Relaxed structures: Mn2Rh3Si

Films of Mn2Rh3Si with (010) faces were cut to different thicknesses. Each has the bulk's composition, and bare surfaces. Indices refer to the conventional cell of the ordered crystal (Cmmm). The in-plane lattice was held at the bulk's, and all atoms relaxed.

Mn2Rh3Si (Cmmm), spin-polarized, relaxed in PBEsol:
{"group": "Cmmm", "cell": {"a": 4.191, "b": 12.605, "c": 5.978}, "sites": [["Mn", "2a", 0, 0, 0], ["Mn", "2d", 0, 0, 0.5], ["Mn", "4i", 0, 0.3333, 0], ["Rh", "4l", 0, 0.5, 0.2571], ["Rh", "8n", 0, 0.1709, 0.2654], ["Si", "4j", 0, 0.3395, 0.5]]}

The (010) surface of Mn2Rh3Si (Cmmm), 6.3 Å film, spin-polarized, relaxed in PBEsol:
12
Lattice="5.9782 0 0 0 4.1913 0 0 0 17.3089" pbc="T T F"
Mn 0 0 6.452
Si 2.989 0 6.619
Rh 1.596 2.096 6.661
Rh 4.383 2.096 6.661
Rh 1.518 0 8.654
Rh 4.46 0 8.654
Mn 0 2.096 8.654
Mn 2.989 2.096 8.654
Rh 1.596 2.096 10.648
Rh 4.383 2.096 10.648
Si 2.989 0 10.69
Mn 0 0 10.856

The (010) surface of Mn2Rh3Si (Cmmm), 12.6 Å film, spin-polarized, relaxed in PBEsol:
24
Lattice="5.9782 0 0 0 4.1913 0 0 0 23.6114" pbc="T T F"
Mn 0 0 6.442
Si 2.989 0 6.603
Rh 1.599 2.096 6.671
Rh 4.379 2.096 6.671
Mn 0 2.096 8.631
Rh 1.523 0 8.678
Rh 4.455 0 8.678
Mn 2.989 2.096 8.673
Si 2.989 0 10.653
Mn 0 0 10.764
Rh 1.587 2.096 10.815
Rh 4.391 2.096 10.815
Rh 1.587 0 12.797
Rh 4.391 0 12.797
Mn 0 2.096 12.847
Si 2.989 2.096 12.959
Mn 2.989 0 14.938
Rh 1.523 2.096 14.933
Rh 4.455 2.096 14.933
Mn 0 0 14.98
Rh 1.599 0 16.94
Rh 4.379 0 16.94
Si 2.989 2.096 17.009
Mn 0 2.096 17.17

The (010) surface of Mn2Rh3Si (Cmmm), 18.9 Å film, spin-polarized, relaxed in PBEsol:
36
Lattice="5.9782 0 0 0 4.1913 0 0 0 29.9139" pbc="T T F"
Mn 0 0 6.44
Si 2.989 0 6.601
Rh 1.601 2.096 6.667
Rh 4.377 2.096 6.667
Mn 0 2.096 8.625
Rh 1.524 0 8.676
Rh 4.454 0 8.676
Mn 2.989 2.096 8.672
Si 2.989 0 10.657
Mn 0 0 10.758
Rh 1.587 2.096 10.818
Rh 4.391 2.096 10.818
Rh 1.589 0 12.807
Rh 4.39 0 12.807
Mn 0 2.096 12.851
Si 2.989 2.096 12.939
Mn 0 0 14.957
Mn 2.989 0 14.957
Rh 1.535 2.096 14.957
Rh 4.444 2.096 14.957
Si 2.989 2.096 16.975
Rh 1.589 0 17.106
Rh 4.39 0 17.106
Mn 0 2.096 17.063
Rh 1.587 2.096 19.096
Rh 4.391 2.096 19.096
Mn 0 0 19.155
Si 2.989 0 19.257
Rh 1.524 0 21.238
Rh 4.454 0 21.238
Mn 2.989 2.096 21.242
Mn 0 2.096 21.289
Rh 1.601 2.096 23.247
Rh 4.377 2.096 23.247
Si 2.989 0 23.313
Mn 0 0 23.474
